LaEuNi2O6 (P4/mmm)

LaEuNi2O6 was modelled from LaEuTi2O6 (P4/mmm; itself made from LaTiO3 by substitution) by replacing Ti by Mn, then replacing Mn by Ni.

PBEsol: plane-wave DFT (VASP), gave the structure
MACE-MPA-0: machine-learned potential, relaxed for itself
r2SCAN: meta-GGA DFT (VASP), at the PBEsol geometry

Computing times, on virtual CPUs of a shared Intel Xeon server
Method | k-points | One run
PBEsol (VASP) | 8×8×4 | 6.3 min on 16 CPUs
r2SCAN (VASP) | 8×8×4 | 47 min on 6 CPUs
MACE-MPA-0 | n/a | under 1 s on 1 CPU
One run is the wall time to compute the 10-atom cell from scratch, at fixed geometry with those k-points, plus any analysis of its bands, orbitals and charges, which differs between methods.

A machine-learned potential finds that this structure, once disturbed, distorts and gains at least 58 meV per atom. PBEsol often misses the gap of magnetic compounds like this one. PBEsol: Without U the 4f levels lie too near the Fermi level. r2SCAN: Without U the 4f levels lie too near the Fermi level. The density of states is a broadened average over interpolated bands, and can be 20% or more from the value at the Fermi level itself. The spins were started parallel, and another order may lie lower. A review of the runs doubts the density of states from PBEsol (VASP), as the average over energy may be far from the value at the Fermi level itself, and can even change the other way.

The crystal is tetragonal (P4/mmm). Its primitive cell in extended XYZ format, in Å:
10
Lattice="3.7586 0 0 0 3.7586 0 0 0 7.5091" pbc="T T T"
O 0 1.879 1.867
O 1.879 0 1.867
O 1.879 1.879 0
O 0 1.879 5.643
O 1.879 0 5.643
O 1.879 1.879 3.755
Ni 1.879 1.879 1.861
Ni 1.879 1.879 5.648
La 0 0 3.755
Eu 0 0 0

Property | Method and value
Formation energy (eV/atom) | PBEsol gives −2.111
Spin moment per atom (μB) | PBEsol gives 0.60, r2SCAN gives 0.80
Volume per atom (Å³) | PBEsol gives 10.61, MACE-MPA-0 gives 11.49
Bulk modulus (GPa) | MACE-MPA-0 gives 158
Density of states at E_F (states/eV per atom) | PBEsol gives 0.96, r2SCAN gives 0.52

It has no band gap in PBEsol, and the states at the Fermi level are mainly Eu f and Ni d.

At 0 K, MACE-MPA-0 finds it unstable, with imaginary vibration in a supercell of 40 atoms (down to 188i cm⁻¹).